Relaxed structures: Ca2PdAl3

In Ca2PdAl3, one Al atom in 12 was replaced by Ga, Ge or In. All runs used one cell of 24 atoms, in which the atoms and the lattice relaxed.

Ca2PdAl3 (R-3m), relaxed in HISS:
{"group": "R-3m", "cell": {"a": 5.57, "c": 13.591}, "sites": [["Al", "9d", 0, 0.5, 0.5], ["Ca", "6c", 0, 0, 0.3742], ["Pd", "3a", 0, 0, 0]]}

Ca2PdAl3 (R-3m), relaxed in HSE06:
{"group": "R-3m", "cell": {"a": 5.576, "c": 13.579}, "sites": [["Al", "9d", 0, 0.5, 0.5], ["Ca", "6c", 0, 0, 0.3742], ["Pd", "3a", 0, 0, 0]]}

Ga substituting for Al in Ca2PdAl3 (R-3m), 1 in 12, relaxed in r2SCAN:
{"group": "C2/m", "cell": {"a": 11.098, "b": 11.071, "c": 7.823, "beta": 90.34}, "sites": [["Al", "2a", 0, 0, 0], ["Al", "4f", 0.25, 0.25, 0.5], ["Al", "8j", 0.1244, 0.1257, 0.7499], ["Al", "8j", 0.1261, 0.3756, 0.7504], ["Ca", "4i", 0.1236, 0.5, 0.3726], ["Ca", "4i", 0.1244, 0, 0.3741], ["Ca", "8j", 0.1255, 0.252, 0.1252], ["Ga", "2b", 0, 0.5, 0], ["Pd", "4h", 0, 0.2513, 0.5], ["Pd", "4i", 0.2451, 0, 0.0018]]}

Ga substituting for Al in Ca2PdAl3 (R-3m), 1 in 12, relaxed in PBEsol:
{"group": "C2/m", "cell": {"a": 11.006, "b": 11.027, "c": 7.773, "beta": 90.64}, "sites": [["Al", "2a", 0, 0, 0], ["Al", "4f", 0.25, 0.25, 0.5], ["Al", "8j", 0.1244, 0.1256, 0.7499], ["Al", "8j", 0.1259, 0.3756, 0.7507], ["Ca", "4i", 0.1236, 0.5, 0.3725], ["Ca", "4i", 0.1245, 0, 0.3741], ["Ca", "8j", 0.1255, 0.2519, 0.1253], ["Ga", "2b", 0, 0.5, 0], ["Pd", "4h", 0, 0.2513, 0.5], ["Pd", "4i", 0.2457, 0, 0.0016]]}

Ga substituting for Al in Ca2PdAl3 (R-3m), 1 in 12, relaxed in HISS:
{"group": "C2/m", "cell": {"a": 11.133, "b": 11.108, "c": 7.851, "beta": 90.33}, "sites": [["Al", "2a", 0, 0, 0], ["Al", "4f", 0.25, 0.25, 0.5], ["Al", "8j", 0.1243, 0.1258, 0.7499], ["Al", "8j", 0.1261, 0.3756, 0.7504], ["Ca", "4i", 0.1237, 0.5, 0.3729], ["Ca", "4i", 0.1246, 0, 0.3743], ["Ca", "8j", 0.1255, 0.2519, 0.1252], ["Ga", "2b", 0, 0.5, 0], ["Pd", "4h", 0, 0.2511, 0.5], ["Pd", "4i", 0.2453, 0, 0.0014]]}

Ga substituting for Al in Ca2PdAl3 (R-3m), 1 in 12, relaxed in HSE06:
{"group": "C2/m", "cell": {"a": 11.132, "b": 11.122, "c": 7.856, "beta": 90.45}, "sites": [["Al", "2a", 0, 0, 0], ["Al", "4f", 0.25, 0.25, 0.5], ["Al", "8j", 0.1243, 0.1257, 0.7498], ["Al", "8j", 0.1261, 0.3755, 0.7502], ["Ca", "4i", 0.1236, 0.5, 0.3729], ["Ca", "4i", 0.1245, 0, 0.3742], ["Ca", "8j", 0.1255, 0.2518, 0.1253], ["Ga", "2b", 0, 0.5, 0], ["Pd", "4h", 0, 0.2511, 0.5], ["Pd", "4i", 0.2451, 0, 0.0015]]}

Ge substituting for Al in Ca2PdAl3 (R-3m), 1 in 12, relaxed in r2SCAN:
{"group": "C2/m", "cell": {"a": 11.12, "b": 11.042, "c": 7.823, "beta": 90.92}, "sites": [["Al", "2a", 0, 0, 0], ["Al", "4f", 0.25, 0.25, 0.5], ["Al", "8j", 0.1238, 0.1262, 0.7504], ["Al", "8j", 0.1285, 0.3755, 0.7473], ["Ca", "4i", 0.1225, 0.5, 0.3702], ["Ca", "4i", 0.1246, 0, 0.3747], ["Ca", "8j", 0.1246, 0.2544, 0.1241], ["Ge", "2b", 0, 0.5, 0], ["Pd", "4h", 0, 0.2523, 0.5], ["Pd", "4i", 0.2421, 0, 0.0051]]}

Ge substituting for Al in Ca2PdAl3 (R-3m), 1 in 12, relaxed in PBEsol:
{"group": "C2/m", "cell": {"a": 11.024, "b": 11.001, "c": 7.772, "beta": 91.18}, "sites": [["Al", "2a", 0, 0, 0], ["Al", "4f", 0.25, 0.25, 0.5], ["Al", "8j", 0.1239, 0.1261, 0.7503], ["Al", "8j", 0.128, 0.3756, 0.748], ["Ca", "4i", 0.1226, 0.5, 0.3702], ["Ca", "4i", 0.1247, 0, 0.3745], ["Ca", "8j", 0.1247, 0.2542, 0.1244], ["Ge", "2b", 0, 0.5, 0], ["Pd", "4h", 0, 0.2521, 0.5], ["Pd", "4i", 0.243, 0, 0.0044]]}

Ge substituting for Al in Ca2PdAl3 (R-3m), 1 in 12, relaxed in HISS:
{"group": "C2/m", "cell": {"a": 11.147, "b": 11.078, "c": 7.847, "beta": 90.91}, "sites": [["Al", "2a", 0, 0, 0], ["Al", "4f", 0.25, 0.25, 0.5], ["Al", "8j", 0.1236, 0.1266, 0.7507], ["Al", "8j", 0.1285, 0.3756, 0.7473], ["Ca", "4i", 0.1224, 0.5, 0.3704], ["Ca", "4i", 0.1248, 0, 0.375], ["Ca", "8j", 0.1246, 0.2547, 0.124], ["Ge", "2b", 0, 0.5, 0], ["Pd", "4h", 0, 0.2522, 0.5], ["Pd", "4i", 0.2426, 0, 0.0046]]}

Ge substituting for Al in Ca2PdAl3 (R-3m), 1 in 12, relaxed in HSE06:
{"group": "C2/m", "cell": {"a": 11.148, "b": 11.093, "c": 7.852, "beta": 91.01}, "sites": [["Al", "2a", 0, 0, 0], ["Al", "4f", 0.25, 0.25, 0.5], ["Al", "8j", 0.1237, 0.1265, 0.7506], ["Al", "8j", 0.1285, 0.3756, 0.7473], ["Ca", "4i", 0.1224, 0.5, 0.3704], ["Ca", "4i", 0.1247, 0, 0.3748], ["Ca", "8j", 0.1247, 0.2545, 0.1241], ["Ge", "2b", 0, 0.5, 0], ["Pd", "4h", 0, 0.2522, 0.5], ["Pd", "4i", 0.2423, 0, 0.0047]]}

In substituting for Al in Ca2PdAl3 (R-3m), 1 in 12, relaxed in r2SCAN:
{"group": "C2/m", "cell": {"a": 11.157, "b": 11.127, "c": 7.886, "beta": 90.65}, "sites": [["Al", "2a", 0, 0, 0], ["Al", "4f", 0.25, 0.25, 0.5], ["Al", "8j", 0.1247, 0.1251, 0.7496], ["Al", "8j", 0.1283, 0.3737, 0.7446], ["Ca", "4i", 0.1234, 0, 0.3756], ["Ca", "4i", 0.1244, 0.5, 0.376], ["Ca", "8j", 0.1263, 0.2491, 0.1264], ["In", "2b", 0, 0.5, 0], ["Pd", "4h", 0, 0.2505, 0.5], ["Pd", "4i", 0.2402, 0, 0.0038]]}

In substituting for Al in Ca2PdAl3 (R-3m), 1 in 12, relaxed in PBEsol:
{"group": "C2/m", "cell": {"a": 11.066, "b": 11.076, "c": 7.835, "beta": 90.99}, "sites": [["Al", "2a", 0, 0, 0], ["Al", "4f", 0.25, 0.25, 0.5], ["Al", "8j", 0.1248, 0.1252, 0.7495], ["Al", "8j", 0.1283, 0.374, 0.7451], ["Ca", "4i", 0.1234, 0, 0.3756], ["Ca", "4i", 0.1243, 0.5, 0.3759], ["Ca", "8j", 0.1262, 0.2492, 0.1264], ["In", "2b", 0, 0.5, 0], ["Pd", "4h", 0, 0.2503, 0.5], ["Pd", "4i", 0.2405, 0, 0.0042]]}

In substituting for Al in Ca2PdAl3 (R-3m), 1 in 12, relaxed in HISS:
{"group": "C2/m", "cell": {"a": 11.19, "b": 11.163, "c": 7.915, "beta": 90.61}, "sites": [["Al", "2a", 0, 0, 0], ["Al", "4f", 0.25, 0.25, 0.5], ["Al", "8j", 0.1246, 0.1251, 0.7494], ["Al", "8j", 0.1281, 0.3736, 0.7446], ["Ca", "4i", 0.1235, 0, 0.3756], ["Ca", "4i", 0.1245, 0.5, 0.3761], ["Ca", "8j", 0.1263, 0.2491, 0.1263], ["In", "2b", 0, 0.5, 0], ["Pd", "4h", 0, 0.2502, 0.5], ["Pd", "4i", 0.2405, 0, 0.0029]]}

In substituting for Al in Ca2PdAl3 (R-3m), 1 in 12, relaxed in HSE06:
{"group": "C2/m", "cell": {"a": 11.19, "b": 11.175, "c": 7.919, "beta": 90.73}, "sites": [["Al", "2a", 0, 0, 0], ["Al", "4f", 0.25, 0.25, 0.5], ["Al", "8j", 0.1247, 0.1251, 0.7493], ["Al", "8j", 0.1282, 0.3736, 0.7445], ["Ca", "4i", 0.1234, 0, 0.3756], ["Ca", "4i", 0.1244, 0.5, 0.3761], ["Ca", "8j", 0.1263, 0.2491, 0.1264], ["In", "2b", 0, 0.5, 0], ["Pd", "4h", 0, 0.2502, 0.5], ["Pd", "4i", 0.2401, 0, 0.0031]]}
